Na2V2CrO7 (P-421m)

The starting structure is that of K2CoV2O7 (P-421m), with Co replaced by Cr, and K replaced by Na.

Method
VASP relaxed the atoms and the lattice in PBE+U, with PBE PAW potentials (O, Na_pv, V_pv, Cr_pv), a 520 eV cutoff, Gaussian smearing of 0.05 eV, U = 3.25 eV on V d, U = 3.7 eV on Cr d and 3×3×5 k-points along the computed cell's own vectors. r2SCAN was run once at that geometry, with no U, from the same starting spins. Its potential for Cr has the 3p shell in the core. The spins are collinear and spin–orbit coupling is left out, so no moment has an orbital part. An atom's moment is the part within a sphere round it, so the atoms' moments needn't add up to the cell's. In a test, such moments on V to Ni lay typically 0.2 to 0.4 μB from measured ordered moments. In a test, a search of spin orders like the one below ended with antiparallel spins for three in four known antiferromagnets, and with parallel ones for seven in eight ferromagnets.

Computing times, on virtual CPUs of a shared server
Method | k-points | Work | Runs | Total CPU time
PBE+U (VASP) | 3×3×5 | 1 cell of 24 atoms, relaxed | 5 | 68 min
r2SCAN (VASP) | 3×3×5 | 1 cell of 24 atoms, fixed geometry | 1 | 58 min
A total includes any relaxation, mostly from another method's geometry, and further runs for band edges, spin states, other properties or references, whose cells and meshes can differ.

The PBE+U formation energy is against the pure elements, each relaxed by the same method but with no U on V or Cr. It includes the fitted corrections of Wang et al. (2021) that the Materials Project uses: −0.687 eV for each O, −1.700 eV for each V and −1.999 eV for each Cr. In a test on known compounds, such values lay typically 0.05 eV per atom from measured enthalpies, and over 0.18 in one case of ten. It doesn't show whether the crystal is stable against other compounds.

Results
Property | Method and value
Net spin moment of the 24-atom cell | PBE+U gives 8.00 μB, r2SCAN gives 8.00 μB
Formation energy | PBE+U gives −2.266 eV/atom
Volume | PBE+U gives 16.39 Å³ per atom

In PBE+U the state given has parallel spins, and a gap at the computed k-points. Its spins started with sizes of 3 μB on V and 4 μB on Cr. The crystal was first relaxed from a start with parallel spins, and one other pattern of signs was then tried at that geometry. The first state is the one given. The other had antiparallel spins that cancel, and lay 4 meV per atom of Cr above it. So small a difference leaves the true order open. The relaxation kept the symmetry of the atoms and their starting spins. Any distortions of under 0.02 Å were then averaged out.

Structure
The crystal is tetragonal (P-421m). Its 24-atom cell in JSON:
{"lattice_angstrom": [[8.8142, 0.0, 0.0], [0.0, 8.8142, 0.0], [0.0, 0.0, 5.0622]], "species": ["O", "O", "O", "O", "O", "O", "O", "O", "O", "O", "O", "O", "O", "O", "Na", "Na", "Na", "Na", "V", "V", "V", "V", "Cr", "Cr"], "fractional": [[0.0, 0.5, 0.2036], [0.5, 0.0, 0.7964], [0.125, 0.375, 0.7296], [0.375, 0.875, 0.2704], [0.875, 0.625, 0.7296], [0.625, 0.125, 0.2704], [0.3204, 0.4007, 0.1682], [0.1796, 0.9007, 0.8318], [0.6796, 0.5993, 0.1682], [0.8204, 0.0993, 0.8318], [0.5993, 0.3204, 0.8318], [0.9007, 0.8204, 0.1682], [0.4007, 0.6796, 0.8318], [0.0993, 0.1796, 0.1682], [0.1457, 0.6457, 0.5677], [0.3543, 0.1457, 0.4323], [0.8543, 0.3543, 0.5677], [0.6457, 0.8543, 0.4323], [0.6373, 0.1373, 0.9392], [0.1373, 0.3627, 0.0608], [0.3627, 0.8627, 0.9392], [0.8627, 0.6373, 0.0608], [0.5, 0.5, 0.0], [0.0, 0.0, 0.0]]}

Spin moments in μB, in the same order of atoms:
PBE+U: 0.00 0.00 0.00 0.00 0.00 0.00 −0.04 −0.04 −0.04 −0.04 −0.04 −0.04 −0.04 −0.04 0.00 0.00 0.00 0.00 0.18 0.18 0.18 0.18 3.61 3.61
r2SCAN: 0.00 0.00 0.00 0.00 0.00 0.00 −0.04 −0.04 −0.04 −0.04 −0.04 −0.04 −0.04 −0.04 0.00 0.00 0.00 0.00 0.22 0.22 0.22 0.22 3.49 3.49